Crystal record: MgHgZnSSe2 (Cc)

This crystal was derived from Cd2ZnSSe2 (Imm2; itself made from CdSe by substitution) by replacing Cd by Mg, then replacing 50% of the Mg by Hg in an ordered pattern.

Method
Structure relaxed by r2SCAN in our DFT code. Also run on that structure: G0W0@r2SCAN (VASP). Relaxed separately: PBEsol (our DFT code).

Computing times, on virtual CPUs of a shared AMD EPYC server
Method | k-points | One run
r2SCAN (our DFT code) | 4×4×4 | 1.9 min on 1 CPU
PBEsol (our DFT code) | 4×4×4 | 81 s on 1 CPU
r2SCAN+D4 (our DFT code) | 4×4×4 | 58 s on 1 CPU
TPSSh (VASP) | 2×2×2 | not given
HSE06 (our DFT code) | 2×2×2 | 58 s on 1 CPU
G0W0@r2SCAN (VASP) | 2×2×2 | not given
One run is the wall time to compute the 12-atom cell from scratch, at fixed geometry with those k-points, plus any analysis of its bands, orbitals and charges, which differs between methods. Semilocal runs correct the energies, forces and stresses of TPSSh (VASP) and HSE06 (our DFT code) for a coarse k-mesh, and a single run's time leaves them out.

The G0W0@r2SCAN gap is rough, as its basis and k-mesh aren't fully converged. Spin-orbit coupling is left out of the properties listed below, though the crystal holds Hg. The formation energy's elemental references include the S8 molecule.

Structure
The crystal is monoclinic (Cc). Its primitive cell in POSCAR format:
MgHgZnSSe2
1.0
4.0849 0 -5.8813
4.0676 0 5.8691
-2.0338 -6.2057 -2.9346
S Zn Se Hg Mg
2 2 4 2 2
Direct
0.8613 0.6314 0.9881
0.3613 0.1432 0.0119
0.0059 0.9948 0.0037
0.5059 0.4911 0.9963
0.3748 0.4441 0.6757
0.8909 0.9715 0.6881
0.3909 0.7834 0.3119
0.8748 0.2684 0.3243
0.496 0.845 0.6843
0.996 0.6607 0.3157
0.9959 0.3494 0.6826
0.4959 0.1669 0.3174

Stability
At 0 K, r2SCAN finds no imaginary vibration at the zone centre.

Properties
Method | Band gap (eV) | Formation energy (eV/atom) | Volume per atom (Å³) | Bulk modulus (GPa)
r2SCAN | 1.37 | −0.870 | 24.77 | n/a
G0W0@r2SCAN | 2.03 | n/a | n/a | n/a
PBEsol | 0.85 | −0.716 | 24.36 | 57

In r2SCAN the gap is direct in this ordered cell; the valence edge is mainly Se p. mBEEF in the program VASP has no result, as its relaxation didn't settle in 14 steps.